Relaxed structures: Pt2Si3

In Pt2Si3, one Si atom in 24 (6-fold site) was replaced by Ga or As. All runs used one cell of 40 atoms, in which the atoms and the lattice relaxed.

Pt2Si3 (P63/mmc), relaxed in HSE06:
{"group": "P6_3/mmc", "cell": {"a": 3.898, "c": 11.981}, "sites": [["Pt", "4f", "1/3", "2/3", 0.1371], ["Si", "2b", 0, 0, 0.25], ["Si", "4f", "1/3", "2/3", 0.5649]]}

Ga substituting for Si (6-fold site) in Pt2Si3 (P63/mmc), 1 in 24, relaxed in r2SCAN:
{"group": "P-6m2", "cell": {"a": 7.82, "c": 12.043}, "sites": [["Ga", "1a", 0, 0, 0], ["Pt", "2h", "1/3", "2/3", 0.3883], ["Pt", "2i", "2/3", "1/3", 0.1127], ["Pt", "6n", 0.1698, 0.3396, 0.1141], ["Pt", "6n", 0.3333, 0.1667, 0.3869], ["Si", "1b", 0, 0, 0.5], ["Si", "2h", "1/3", "2/3", 0.1892], ["Si", "2i", "2/3", "1/3", 0.3138], ["Si", "3j", 0.0015, 0.5008, 0], ["Si", "3k", 0.5004, 0.0008, 0.5], ["Si", "6n", 0.1668, 0.3335, 0.315], ["Si", "6n", 0.3324, 0.1662, 0.1846]]}

Ga substituting for Si (6-fold site) in Pt2Si3 (P63/mmc), 1 in 24, relaxed in PBEsol:
{"group": "P-6m2", "cell": {"a": 7.808, "c": 12.003}, "sites": [["Ga", "1a", 0, 0, 0], ["Pt", "2h", "1/3", "2/3", 0.3886], ["Pt", "2i", "2/3", "1/3", 0.1123], ["Pt", "6n", 0.1698, 0.3397, 0.1137], ["Pt", "6n", 0.3333, 0.1667, 0.3872], ["Si", "1b", 0, 0, 0.5], ["Si", "2h", "1/3", "2/3", 0.1883], ["Si", "2i", "2/3", "1/3", 0.3147], ["Si", "3j", 0.0013, 0.5006, 0], ["Si", "3k", 0.5004, 0.0008, 0.5], ["Si", "6n", 0.1668, 0.3335, 0.3158], ["Si", "6n", 0.3324, 0.1662, 0.1837]]}

Ga substituting for Si (6-fold site) in Pt2Si3 (P63/mmc), 1 in 24, relaxed in HSE06:
{"group": "P-6m2", "cell": {"a": 7.799, "c": 12.015}, "sites": [["Ga", "1a", 0, 0, 0], ["Pt", "2h", "1/3", "2/3", 0.3886], ["Pt", "2i", "2/3", "1/3", 0.1125], ["Pt", "6n", 0.17, 0.3401, 0.114], ["Pt", "6n", 0.3334, 0.1667, 0.3871], ["Si", "1b", 0, 0, 0.5], ["Si", "2h", "1/3", "2/3", 0.1894], ["Si", "2i", "2/3", "1/3", 0.3139], ["Si", "3j", 0.0015, 0.5007, 0], ["Si", "3k", 0.5004, 0.0008, 0.5], ["Si", "6n", 0.1668, 0.3335, 0.3152], ["Si", "6n", 0.3324, 0.1662, 0.1845]]}

As substituting for Si (6-fold site) in Pt2Si3 (P63/mmc), 1 in 24, relaxed in r2SCAN:
{"group": "P-6m2", "cell": {"a": 7.843, "c": 12.023}, "sites": [["As", "1a", 0, 0, 0], ["Pt", "2h", "1/3", "2/3", 0.3865], ["Pt", "2i", "2/3", "1/3", 0.1129], ["Pt", "6n", 0.1699, 0.3398, 0.1147], ["Pt", "6n", 0.3335, 0.1668, 0.3869], ["Si", "1b", 0, 0, 0.5], ["Si", "2h", "1/3", "2/3", 0.1866], ["Si", "2i", "2/3", "1/3", 0.3151], ["Si", "3j", 0.0016, 0.5008, 0], ["Si", "3k", 0.5001, 0.0002, 0.5], ["Si", "6n", 0.1661, 0.3323, 0.3162], ["Si", "6n", 0.3354, 0.1677, 0.1859]]}

As substituting for Si (6-fold site) in Pt2Si3 (P63/mmc), 1 in 24, relaxed in PBEsol:
{"group": "P-6m2", "cell": {"a": 7.83, "c": 11.987}, "sites": [["As", "1a", 0, 0, 0], ["Pt", "2h", "1/3", "2/3", 0.3872], ["Pt", "2i", "2/3", "1/3", 0.1125], ["Pt", "6n", 0.1703, 0.3407, 0.1141], ["Pt", "6n", 0.3337, 0.1668, 0.3872], ["Si", "1b", 0, 0, 0.5], ["Si", "2h", "1/3", "2/3", 0.1865], ["Si", "2i", "2/3", "1/3", 0.3156], ["Si", "3j", 0.0017, 0.5009, 0], ["Si", "3k", 0.5002, 0.0005, 0.5], ["Si", "6n", 0.1662, 0.3325, 0.3169], ["Si", "6n", 0.3347, 0.1673, 0.1846]]}

As substituting for Si (6-fold site) in Pt2Si3 (P63/mmc), 1 in 24, relaxed in HSE06:
{"group": "P-6m2", "cell": {"a": 7.819, "c": 11.984}, "sites": [["As", "1a", 0, 0, 0], ["Pt", "2h", "1/3", "2/3", 0.3865], ["Pt", "2i", "2/3", "1/3", 0.1128], ["Pt", "6n", 0.1693, 0.3386, 0.1143], ["Pt", "6n", 0.3334, 0.1667, 0.3873], ["Si", "1b", 0, 0, 0.5], ["Si", "2h", "1/3", "2/3", 0.1859], ["Si", "2i", "2/3", "1/3", 0.3154], ["Si", "3j", 0.0012, 0.5006, 0], ["Si", "3k", 0.5, 0.0001, 0.5], ["Si", "6n", 0.1661, 0.3322, 0.3164], ["Si", "6n", 0.3356, 0.1678, 0.186]]}
